Relaxed structures: CuV2S4

Hydrostatic pressure was applied to CuV2S4. The atoms and the lattice relaxed at each pressure.

CuV2S4 (Fd-3m), spin-polarized, unstable to distortion according to a learned potential, relaxed in PBEsol (GPAW):
{"group": "Fd-3m", "origin": 2, "cell": {"a": 9.738}, "sites": [["Cu", "8b", 0.125, 0.125, 0.625], ["S", "32e", 0.0056, 0.0056, 0.2444], ["V", "16c", 0, 0, 0]]}

CuV2S4 (Fd-3m), at 1.5 GPa, spin-polarized, relaxed in PBEsol (GPAW):
{"group": "Fd-3m", "origin": 2, "cell": {"a": 9.687}, "sites": [["Cu", "8a", 0.125, 0.125, 0.125], ["S", "32e", 0.0054, 0.0054, 0.7446], ["V", "16d", 0, 0, 0.5]]}

CuV2S4 (Fd-3m), at 3 GPa, spin-polarized, relaxed in PBEsol (GPAW) (doubtful: the run may have ended in a false, metastable or unconverged electronic or spin state):
{"group": "Fd-3m", "origin": 2, "cell": {"a": 9.633}, "sites": [["Cu", "8b", 0.125, 0.125, 0.625], ["S", "32e", 0.0051, 0.0051, 0.2449], ["V", "16c", 0, 0, 0]]}

CuV2S4 (Fd-3m), at 4.5 GPa, spin-polarized, relaxed in PBEsol (GPAW):
{"group": "Fd-3m", "origin": 2, "cell": {"a": 9.53}, "sites": [["Cu", "8b", 0.125, 0.125, 0.625], ["S", "32e", 0.0046, 0.0046, 0.2454], ["V", "16c", 0, 0, 0]]}

CuV2S4 (Fd-3m), at 6 GPa, spin-polarized, relaxed in PBEsol (GPAW):
{"group": "Fd-3m", "origin": 2, "cell": {"a": 9.496}, "sites": [["Cu", "8a", 0.125, 0.125, 0.125], ["S", "32e", 0.0045, 0.0045, 0.7455], ["V", "16d", 0, 0, 0.5]]}
